Computed properties of Pb3Zn2S2Te3 (Imm2)

Pb3Zn2S2Te3 was built from Cd3Zn2S2Te3 (Imm2; itself made from CdTe by substitution) by replacing Cd by Pb.

We optimised the atoms and lattice with plane-wave r2SCAN in our DFT code, keeping the symmetry. We then ran the hybrid HSE06 (our DFT code) and r2SCAN+SOC (our DFT code) on the result. For comparison we relaxed it with PBEsol (VASP).

Computing times, on virtual CPUs of a shared AMD EPYC server
Method | k-points | One run
r2SCAN (our DFT code) | 6×6×6 | 2.5 min on 1 CPU
r2SCAN (VASP) | 6×6×6 | not given
PBEsol (VASP) | 6×6×6 | not given
r2SCAN+SOC (our DFT code) | 6×6×6 | 2.2 min on 4 CPUs
HSE06 (our DFT code) | 3×3×3 | 47 s on 2 CPUs
HISS (our DFT code) | 3×3×3 | 59 s on 2 CPUs
One run is the wall time to compute the 10-atom cell from scratch, at fixed geometry with those k-points, plus any analysis of its bands, orbitals and charges, which differs between methods.

A machine-learned potential finds that this structure, once disturbed, distorts and gains at least 66 meV per atom. The formation energy's elemental references include the S8 molecule.

Property | Method and value
Band gap (eV) | r2SCAN gives 0.36, HSE06 gives 0.58, PBEsol gives 0.06, r2SCAN+SOC gives 0.05
Formation energy (eV/atom) | r2SCAN gives −0.409, PBEsol gives −0.250
Volume per atom (Å³) | r2SCAN gives 33.95, PBEsol gives 32.96
Harmonic-mean electron mass (m_e) | r2SCAN gives 1.127
Harmonic-mean hole mass (m_e) | r2SCAN gives 0.50

In r2SCAN the gap is indirect; the conduction edge is mainly Pb p.

At 0 K, the machine-learned potential PET-MAD-S 1.6 finds it unstable, with imaginary vibration at the zone centre (down to 37i cm⁻¹).

The crystal is orthorhombic (Imm2). Its primitive cell in extended XYZ format, in Å:
10
Lattice="0 -4.415 0 -4.409 0 0 2.2045 -2.2075 -17.4432" pbc="T T T"
S -2.204 -4.415 -4.391
S 0 -2.208 -2.322
Zn -2.204 -2.208 -3.355
Zn 0 -4.415 -14.264
Pb 0 -4.415 -0.535
Pb 0 -4.415 -6.177
Pb -2.204 -2.207 -10.562
Te 0 -2.207 -8.368
Te -2.204 -4.415 -12.772
Te 0 -2.207 -15.748